Computed properties of Ti2Ir (I4/mmm)

This crystal was modelled from Ti2Pd (I4/mmm) by replacing Pd by Ir.

Method
PBEsol: plane-wave DFT (VASP), gave the structure
PET-OMAD-S: machine-learned potential, relaxed for itself
r2SCAN: meta-GGA DFT (VASP), relaxed for itself

Computing times, on virtual CPUs of a shared Intel Xeon server
Method | k-points | One run
PBEsol (VASP) | 13×13×13 | not given
r2SCAN (VASP) | 13×13×13 | not given
HSE06 (VASP) | 10×10×10 | not given
PET-OMAD-S | n/a | under 1 s on 1 CPU
PBEsol+DMFT (w2dynamics) | 20×20×20 | 5.6 min on 8 CPUs
One run is the wall time to compute the 3-atom cell from scratch, at fixed geometry with those k-points, plus any analysis of its bands, orbitals and charges, which differs between methods. HSE06 (VASP) takes its exact exchange from every second k-point along each axis. DMFT's k-points and times are for primitive cells, which can have fewer atoms, and one run covers its bands and all the iterations of its loop.

The thermal expansion is from quasi-harmonic theory to first order, for the perfect crystal. Against 74 measured crystals, r2SCAN's mean coefficient was typically 10% off, and one time in ten 30% or more. PBEsol's was no worse, at 9% and 21%. The phonons were computed in supercells, with k-meshes of their own and a smearing of 0.3 eV. The learned potential's expansion is only a rough guide: typically 10% off PBEsol's, and at times a third or more. A metal's electrons add a small part, which the learned potential leaves out. The heat capacity is that of harmonic phonons and any free electrons at the static lattice, with the work of expansion. Against 65 measured crystals, the heat capacity in r2SCAN or PBEsol was typically 1.5% off, and one time in ten 5% or more.

Structure
The crystal is tetragonal (I4/mmm). Its primitive cell in extended XYZ format, in Å:
3
Lattice="0 -3.0457 0 -3.0457 0 0 1.5229 -1.5229 -4.8158" pbc="T T T"
Ti -1.523 -1.523 -1.567
Ti 0 -3.046 -3.248
Ir 0 0 0

Properties
Property | PBEsol | PET-OMAD-S | r2SCAN
Formation energy (eV/atom) | −0.731 | n/a | −0.800
Volume per atom (Å³) | 14.89 | 14.87 | 15.31
Mean linear thermal expansion coefficient at 300 K (10⁻⁶/K) | 7.49 | 9.19 | 7.36
Heat capacity at constant pressure at 300 K (J/(K·mol of atoms)) | 23.2 | 23.2 | 23.2

It has no band gap in PBEsol, and the states at the Fermi level are mainly Ti d. It has none in HSE06 either. Dynamical mean-field theory (PBEsol+DMFT in w2dynamics; U = 3.7 eV and J = 0.57 eV on Ti d) describes the paramagnet at 600 K. Such results depend on U and J. The paramagnet is a Fermi liquid. It has a mass enhancement of 1.1 and no large unscreened d moment.

Stability
At 0 K, PBEsol finds no imaginary vibration at the zone centre.